Au2GeO3 (P21/m)

This crystal was derived from Ag2CO3 (P21/m) by replacing Ag by Au, then replacing C by Ge.

rev-vdW-DF2: plane-wave DFT (VASP), gave the structure

Computing times, on virtual CPUs of a shared Intel Xeon server
Method | k-points | One run
rev-vdW-DF2 (VASP) | 10×3×5 | not given
r2SCAN+D3(BJ) (GPAW) | 10×3×5 | 7.4 min on 8 CPUs
HSEsol (VASP) | 6×2×3 | not given
HSE06+D3(BJ) (VASP) | 6×2×3 | not given
One run is the wall time to compute the 12-atom cell from scratch, at fixed geometry with those k-points, plus any analysis of its bands, orbitals and charges, which differs between methods.

The cell's proportions changed by 32% as it relaxed. A machine-learned potential finds that this structure, once disturbed, distorts and gains at least 11 meV per atom. The relaxed crystal lies within 0.1 Å of the higher symmetry Pmmn. In a test of crystals so near a higher symmetry, about one in twenty had stopped over 1 meV per atom short of its minimum. The density of states is a broadened average over interpolated bands, and can be 20% or more from the value at the Fermi level itself.

Formation energy (eV/atom): rev-vdW-DF2 gives −0.759
Volume per atom (Å³): rev-vdW-DF2 gives 14.23
Density of states within 0.4 eV of E_F (states/eV per atom): rev-vdW-DF2 gives 0.16

It has no band gap in rev-vdW-DF2.

data_Au2GeO3
_symmetry_space_group_name_H-M 'P21/m'
_symmetry_Int_Tables_number 11
_cell_length_a 2.841
_cell_length_b 9.896
_cell_length_c 6.073
_cell_angle_alpha 90
_cell_angle_beta 90.32
_cell_angle_gamma 90
loop_
_atom_site_label
_atom_site_fract_x
_atom_site_fract_y
_atom_site_fract_z
Ge1 0.246 0.25 0.7338
O1 0.2497 0.25 0.0331
O2 0.2547 0.6278 0.3351
Au1 0.2525 0.0659 0.193